Crystal record: Sn5PbCd2Se2Te6 (Fmmm)

This crystal was modelled from Pb3CdSeTe3 (Pmmm; itself made from PbTe by substitution) by replacing 83.3% of the Pb by Sn in an ordered pattern.

How was it computed?
Structure relaxed by PBEsol in the program GPAW. Relaxed separately: the machine-learned potential MACE-MPA-0.

Computing times, on virtual CPUs of a shared server
Method | k-points | One run
PBEsol (GPAW) | 5×5×5 | 5.8 min on 8 CPUs
MACE-MPA-0 | n/a | under 1 s on 1 CPU
One run is the wall time to compute the 16-atom cell from scratch, at fixed geometry with those k-points, plus any analysis of its bands, orbitals and charges, which differs between methods.

The density of states is a broadened average over interpolated bands, and can be 20% or more from the value at the Fermi level itself.

Where are the atoms?
{"space_group": "Fmmm (No. 69)", "abc_angstrom": [8.702, 12.333, 17.247], "angles": [90, 90, 90], "sites": [["Se", "8h", 0, 0.2535, 0], ["Cd", "8i", 0, 0, 0.2481], ["Te", "16n", 0.2533, 0, 0.1319], ["Te", "8c", 0, 0.25, 0.25], ["Pb", "4a", 0, 0, 0], ["Sn", "4b", 0, 0, 0.5], ["Sn", "16j", 0.25, 0.25, 0.1199]]}

What does the calculation predict?
Method | Formation energy (eV/atom) | Volume per atom (Å³) | Bulk modulus (GPa) | Density of states within 0.4 eV of E_F (states/eV per atom)
PBEsol | −0.316 | 28.92 | n/a | 0.17
MACE-MPA-0 | −0.353 | 30.79 | 41 | n/a

It has no band gap in PBEsol.

What is known of its stability?
At 0 K, MACE-MPA-0 finds it unstable, with imaginary vibration at the zone centre (down to 34i cm⁻¹).